Relaxed structures: Si2GeP4

A uniaxial stress strained Si2GeP4 along [001]. Positive strain is tensile. Indices refer to the conventional cell of the ordered crystal (P21/m). On the hexagonal axes of the simpler crystal in which Ge and Si aren't told apart, [001] is of the type <11-20>. The atoms and the rest of the lattice relaxed, so that the only stress is the imposed one.

Si2GeP4 (P21/m), unstable to distortion according to a learned potential, relaxed in r2SCAN (VASP):
{"group": "P2_1/m", "cell": {"a": 9.777, "b": 3.687, "c": 9.82, "beta": 119.13}, "sites": [["Ge", "2e", 0.3989, 0.75, 0.2254], ["P", "2e", 0.0285, 0.75, 0.3513], ["P", "2e", 0.3282, 0.25, 0.6649], ["P", "2e", 0.3391, 0.75, 0.9646], ["P", "2e", 0.3765, 0.25, 0.3551], ["Si", "2e", 0.1763, 0.25, 0.4074], ["Si", "2e", 0.2251, 0.25, 0.822]]}

Si2GeP4 (P21/m), +1.5% uniaxial strain along [001], relaxed in r2SCAN (VASP):
{"group": "P2_1/m", "cell": {"a": 9.734, "b": 3.682, "c": 9.906, "beta": 118.96}, "sites": [["Ge", "2e", 0.1711, 0.75, 0.7769], ["P", "2e", 0.0218, 0.25, 0.6448], ["P", "2e", 0.3308, 0.25, 0.3608], ["P", "2e", 0.338, 0.75, 0.6691], ["P", "2e", 0.3701, 0.75, 0.0351], ["Si", "2e", 0.2332, 0.75, 0.4126], ["Si", "2e", 0.4032, 0.25, 0.1793]]}

Si2GeP4 (P21/m), +1.5% uniaxial strain along [001], relaxed in PBE (GPAW):
{"group": "P2_1/m", "cell": {"a": 9.763, "b": 3.734, "c": 9.933, "beta": 118.34}, "sites": [["Ge", "2e", 0.1695, 0.75, 0.7808], ["P", "2e", 0.0227, 0.25, 0.6391], ["P", "2e", 0.3381, 0.75, 0.671], ["P", "2e", 0.3457, 0.25, 0.3783], ["P", "2e", 0.3781, 0.75, 0.0384], ["Si", "2e", 0.232, 0.75, 0.4132], ["Si", "2e", 0.4014, 0.25, 0.1817]]}

Si2GeP4 (P21/m), +3% uniaxial strain along [001], relaxed in r2SCAN (VASP):
{"group": "P2_1/m", "cell": {"a": 9.704, "b": 3.674, "c": 9.9, "beta": 117.84}, "sites": [["Ge", "2e", 0.1688, 0.75, 0.7781], ["P", "2e", 0.0217, 0.25, 0.6442], ["P", "2e", 0.3349, 0.25, 0.366], ["P", "2e", 0.3392, 0.75, 0.6724], ["P", "2e", 0.3661, 0.75, 0.0346], ["Si", "2e", 0.2347, 0.75, 0.4167], ["Si", "2e", 0.403, 0.25, 0.1799]]}

Si2GeP4 (P21/m), +3% uniaxial strain along [001], relaxed in PBE (GPAW):
{"group": "P2_1/m", "cell": {"a": 9.776, "b": 3.685, "c": 9.99, "beta": 117.58}, "sites": [["Ge", "2e", 0.1682, 0.75, 0.7849], ["P", "2e", 0.0242, 0.25, 0.6367], ["P", "2e", 0.3371, 0.75, 0.6729], ["P", "2e", 0.3462, 0.25, 0.3816], ["P", "2e", 0.3784, 0.75, 0.0417], ["Si", "2e", 0.2303, 0.75, 0.4172], ["Si", "2e", 0.4033, 0.25, 0.186]]}

Si2GeP4 (P21/m), +4.5% uniaxial strain along [001], relaxed in r2SCAN (VASP):
{"group": "P2_1/m", "cell": {"a": 9.668, "b": 3.668, "c": 9.885, "beta": 116.65}, "sites": [["Ge", "2e", 0.1663, 0.75, 0.7795], ["P", "2e", 0.0216, 0.25, 0.6437], ["P", "2e", 0.3385, 0.25, 0.3704], ["P", "2e", 0.3402, 0.75, 0.6757], ["P", "2e", 0.3627, 0.75, 0.0342], ["Si", "2e", 0.2365, 0.75, 0.4209], ["Si", "2e", 0.4032, 0.25, 0.1803]]}

Si2GeP4 (P21/m), +4.5% uniaxial strain along [001], relaxed in PBE (GPAW):
{"group": "P2_1/m", "cell": {"a": 9.738, "b": 3.67, "c": 9.986, "beta": 116.41}, "sites": [["Ge", "2e", 0.1651, 0.75, 0.786], ["P", "2e", 0.0246, 0.25, 0.6344], ["P", "2e", 0.3381, 0.75, 0.6763], ["P", "2e", 0.3471, 0.25, 0.3841], ["P", "2e", 0.3751, 0.75, 0.0414], ["Si", "2e", 0.2315, 0.75, 0.422], ["Si", "2e", 0.403, 0.25, 0.1867]]}

Si2GeP4 (P21/m), +4.5% uniaxial strain along [001], other dimensions held, relaxed in r2SCAN (VASP):
{"group": "P2_1/m", "cell": {"a": 9.878, "b": 3.687, "c": 10.042, "beta": 117.94}, "sites": [["Ge", "2e", 0.1718, 0.75, 0.7785], ["P", "2e", 0.0224, 0.25, 0.6474], ["P", "2e", 0.3339, 0.25, 0.3655], ["P", "2e", 0.3382, 0.75, 0.6703], ["P", "2e", 0.3686, 0.75, 0.037], ["Si", "2e", 0.2333, 0.75, 0.4153], ["Si", "2e", 0.4056, 0.25, 0.1827]]}

Si2GeP4 (P21/m), +4.5% uniaxial strain along [001], other dimensions held, relaxed in PBE (GPAW):
{"group": "P2_1/m", "cell": {"a": 9.902, "b": 3.743, "c": 10.068, "beta": 117.28}, "sites": [["Ge", "2e", 0.1691, 0.75, 0.7847], ["P", "2e", 0.024, 0.25, 0.6397], ["P", "2e", 0.3363, 0.75, 0.672], ["P", "2e", 0.3466, 0.25, 0.3828], ["P", "2e", 0.3791, 0.75, 0.0436], ["Si", "2e", 0.2305, 0.75, 0.4169], ["Si", "2e", 0.4058, 0.25, 0.188]]}
